Trigonal SnPb6SeTe6 from first principles

This crystal was derived from SnGe6SeTe6 (Cm; itself made from GeTe by substitution) by replacing Ge by Pb.

How was it computed?
VASP relaxed the cell in PBE, with PBE PAW potentials (Se, Sn_d, Te, Pb_d), a 500 eV cutoff, Gaussian smearing of 0.1 eV. A copy was also relaxed with the machine-learned potential PET-OMAD-S.

Computing times, on virtual CPUs of a shared server
Method | k-points | One run
PBE (VASP) | 6×6×1 | 4.8 min on 4 CPUs
PET-OMAD-S | n/a | under 1 s on 1 CPU
One run is the wall time to compute the 14-atom cell from scratch, at fixed geometry with those k-points, plus any analysis of its bands, orbitals and charges, which differs between methods.

Spin-orbit coupling is left out of the properties listed below, though the crystal holds Pb and Te.

Where are the atoms?
The crystal is trigonal (R3m). Its primitive cell in POSCAR format:
SnPb6SeTe6
1.0
-3.9746 -2.295 -0.0589
-3.9746 2.295 -0.0589
3.0392 0 -26.2249
Pb Se Sn Te
6 1 1 6
Direct
0.0145 0.0145 0.0015
0.443 0.443 0.2869
0.1585 0.1585 0.4336
0.8681 0.8681 0.5623
0.5836 0.5836 0.7089
0.2991 0.2991 0.8552
0.513 0.513 0.4969
0.7287 0.7287 0.1442
0.3721 0.3721 0.0742
0.0847 0.0847 0.2122
0.8003 0.8003 0.359
0.2257 0.2257 0.635
0.9411 0.9411 0.7814
0.6565 0.6565 0.9276

Sn has 6 Te at 3.20 to 3.22 Å.

What is known of its stability?
At 0 K, PET-OMAD-S finds no imaginary vibration in a supercell of 56 atoms.

What does the calculation predict?
Method | Band gap (eV) | Formation energy (eV/atom) | Volume per atom (Å³) | Bulk modulus (GPa)
PBE | 0.60 | −0.415 | 34.23 | n/a
PET-OMAD-S | n/a | −0.381 | 32.35 | 41

In PBE the gap is nearly direct.